Relaxed structures: NaCuO

Biaxial strain was applied to NaCuO in the (001) plane. Positive strain is tensile. The atoms and the rest of the lattice relaxed, so that the only stress is the imposed one.

NaCuO (I4/mmm), relaxed in PBE (Quantum ESPRESSO) (doubtful):
{"group": "I4/mmm", "cell": {"a": 8.889, "c": 4.753}, "sites": [["Cu", "8h", 0.1483, 0.1483, 0.5], ["Na", "8i", 0, 0.3252, 0], ["O", "8j", 0, 0.2939, 0.5]]}

NaCuO (I4/mmm), -1.2% biaxial strain in the (001) plane, relaxed in PBE (Quantum ESPRESSO) (doubtful):
{"group": "I4/mmm", "cell": {"a": 8.783, "c": 4.791}, "sites": [["Cu", "8h", 0.1494, 0.1494, 0.5], ["Na", "8i", 0, 0.3239, 0], ["O", "8j", 0, 0.2963, 0.5]]}

NaCuO (I4/mmm), -2.4% biaxial strain in the (001) plane, relaxed in PBE (Quantum ESPRESSO) (doubtful):
{"group": "I4/mmm", "cell": {"a": 8.677, "c": 4.822}, "sites": [["Cu", "8h", 0.1505, 0.1505, 0.5], ["Na", "8i", 0, 0.3221, 0], ["O", "8j", 0, 0.2987, 0.5]]}

NaCuO (I4/mmm), -3.6% biaxial strain in the (001) plane, relaxed in PBE (Quantum ESPRESSO) (doubtful):
{"group": "I4/mmm", "cell": {"a": 8.57, "c": 4.853}, "sites": [["Cu", "8h", 0.1516, 0.1516, 0.5], ["Na", "8i", 0, 0.3199, 0], ["O", "8j", 0, 0.3011, 0.5]]}

NaCuO (I4/mmm), -3.6% biaxial strain in the (001) plane, other dimensions held, relaxed in PBE (Quantum ESPRESSO) (doubtful):
{"group": "I4/mmm", "cell": {"a": 8.57, "c": 4.751}, "sites": [["Cu", "8h", 0.1516, 0.1516, 0.5], ["Na", "8i", 0, 0.3202, 0], ["O", "8j", 0, 0.301, 0.5]]}
